Relaxed structures: Ag6Cu

In Ag6Cu, a fraction x of the Ag atoms was replaced by Au. Every composition used one cell of 7 atoms with 6 of these sites, and the atoms and the lattice relaxed.

Ag6Cu (Immm), relaxed in PBEsol:
{"group": "Immm", "cell": {"a": 2.86, "b": 3.912, "c": 19.96}, "sites": [["Ag", "4i", 0, 0, 0.1393], ["Ag", "4i", 0, 0, 0.2866], ["Ag", "4i", 0, 0, 0.4328], ["Cu", "2a", 0, 0, 0]]}

Ag6Cu (Immm), relaxed in HSE06:
{"group": "Immm", "cell": {"a": 2.951, "b": 3.943, "c": 20.451}, "sites": [["Ag", "4i", 0, 0, 0.1393], ["Ag", "4i", 0, 0, 0.2867], ["Ag", "4i", 0, 0, 0.4329], ["Cu", "2a", 0, 0, 0]]}

Ag4Au2Cu (Immm), relaxed in PBEsol:
{"group": "Immm", "cell": {"a": 2.852, "b": 3.973, "c": 19.829}, "sites": [["Ag", "4i", 0, 0, 0.2863], ["Ag", "4i", 0, 0, 0.4328], ["Au", "4i", 0, 0, 0.1387], ["Cu", "2a", 0, 0, 0]]}

Ag4Au2Cu (Immm), relaxed in HSE06:
{"group": "Immm", "cell": {"a": 2.91, "b": 4.048, "c": 20.106}, "sites": [["Ag", "4i", 0, 0, 0.2864], ["Ag", "4i", 0, 0, 0.4324], ["Au", "4i", 0, 0, 0.1388], ["Cu", "2a", 0, 0, 0]]}

Ag3Au3Cu (Imm2), relaxed in PBEsol:
{"group": "Imm2", "cell": {"a": 2.841, "b": 3.955, "c": 20.051}, "sites": [["Ag", "2a", 0, 0, 0.5678], ["Ag", "2a", 0, 0, 0.7132], ["Ag", "2a", 0, 0, 0.8607], ["Au", "2a", 0, 0, 0.1384], ["Au", "2a", 0, 0, 0.2866], ["Au", "2a", 0, 0, 0.4339], ["Cu", "2a", 0, 0, 0.9995]]}

Ag3Au3Cu (Imm2), relaxed in HSE06:
{"group": "Imm2", "cell": {"a": 2.903, "b": 4.012, "c": 20.298}, "sites": [["Ag", "2a", 0, 0, 0.5681], ["Ag", "2a", 0, 0, 0.7134], ["Ag", "2a", 0, 0, 0.8604], ["Au", "2a", 0, 0, 0.1386], ["Au", "2a", 0, 0, 0.2867], ["Au", "2a", 0, 0, 0.4337], ["Cu", "2a", 0, 0, 0.9992]]}

AgAu5Cu (Imm2), relaxed in HSE06:
{"group": "Imm2", "cell": {"a": 2.929, "b": 3.941, "c": 20.478}, "sites": [["Ag", "2a", 0, 0, 0.2869], ["Au", "2a", 0, 0, 0.1394], ["Au", "2a", 0, 0, 0.4332], ["Au", "2a", 0, 0, 0.5668], ["Au", "2a", 0, 0, 0.7136], ["Au", "2a", 0, 0, 0.8604], ["Cu", "2a", 0, 0, 0.9998]]}

Au6Cu (I4/mmm), relaxed in PBEsol (doubtful: the cells may differ in a second way, such as a distortion that only some of them made, so their differences needn't come from the stated change):
{"group": "I4/mmm", "cell": {"a": 2.895, "c": 27.067}, "sites": [["Au", "4e", 0, 0, 0.1377], ["Au", "4e", 0, 0, 0.2874], ["Au", "4e", 0, 0, 0.4378], ["Cu", "2a", 0, 0, 0]]}

Au6Cu (I4/mmm), relaxed in HSE06 (doubtful: the cells may differ in a second way, such as a distortion that only some of them made, so their differences needn't come from the stated change):
{"group": "I4/mmm", "cell": {"a": 2.945, "c": 27.117}, "sites": [["Au", "4e", 0, 0, 0.1379], ["Au", "4e", 0, 0, 0.2874], ["Au", "4e", 0, 0, 0.4374], ["Cu", "2a", 0, 0, 0]]}
